Monoclinic Pb4Sn4Se2Te5S from first principles

This crystal was built from Pb2Sn2SeTe3 (Cmmm; itself made from PbSnTe2 by substitution) by replacing 16.7% of the Te by S in an ordered pattern.

Structure relaxed by r2SCAN in a DFT program. Relaxed separately: PBEsol and the machine-learned potential PET-OMAD-S.

Computing times, on virtual CPUs of a shared AMD EPYC server
Method | k-points | One run
r2SCAN | 4×4×4 | 84 s on 2 CPUs
PBEsol | 4×4×4 | 1.8 min on 1 CPU
HSE06 | 2×2×2 | 62 s on 2 CPUs
CAM-B3LYP | 2×2×2 | 93 s on 2 CPUs
PET-OMAD-S | n/a | under 1 s on 1 CPU
One run is the wall time to compute the 16-atom cell from scratch, at fixed geometry with those k-points, plus any analysis of its bands, orbitals and charges, which differs between methods. Semilocal runs correct the energies, forces and stresses of HSE06 and CAM-B3LYP for a coarse k-mesh, and a single run's time leaves them out.

A machine-learned potential finds that this structure, once disturbed, distorts and gains at least 7 meV per atom. The formation energy's elemental references include the S8 molecule.

The crystal is monoclinic (C2/m). Its primitive cell in extended XYZ format, in Å:
16
Lattice="4.4595 -6.3025 4.4578 4.4509 6.2964 4.4578 -4.4595 6.3025 4.4578" pbc="T T T"
Se 0 0 0
Se 0 0 4.458
Sn 2.318 6.298 6.687
Sn 2.306 6.366 11.145
Sn 2.145 -0.069 2.229
Sn 2.133 -0.002 6.687
S 2.23 -3.151 2.229
Te -2.23 3.151 2.229
Te -0.004 6.299 4.458
Te 4.455 -0.003 4.458
Te 2.225 3.148 2.229
Te 2.225 3.148 6.687
Pb -0.097 3.069 4.553
Pb 4.362 -3.233 4.363
Pb 4.548 3.227 8.821
Pb 0.089 9.53 9.011

The polar vibrations of monochalcogenides of Ge, Sn or Pb are sensitive to the pseudopotential, the basis and, with a narrow gap or none, the k-mesh. Under one functional, two programs can differ on them by tens of cm⁻¹, and even on whether the cell is stable, so a difference between methods needn't come from the functional. At 0 K, PBEsol finds it unstable, with imaginary vibration at the zone centre (down to 76i cm⁻¹).

Method | Formation energy (eV/atom) | Volume per atom (Å³) | Bulk modulus (GPa) | Shear modulus (GPa)
r2SCAN | −0.420 | 31.28 | n/a | n/a
PBEsol | −0.373 | 30.05 | 49 | 29
PET-OMAD-S | −0.373 | 30.11 | 48 | 24

It has no band gap in r2SCAN. CAM-B3LYP typically makes a semiconductor's gap 2.5 eV too wide. The hybrid CAM-B3LYP in a DFT program disagrees on the band gap, giving 2.36 eV.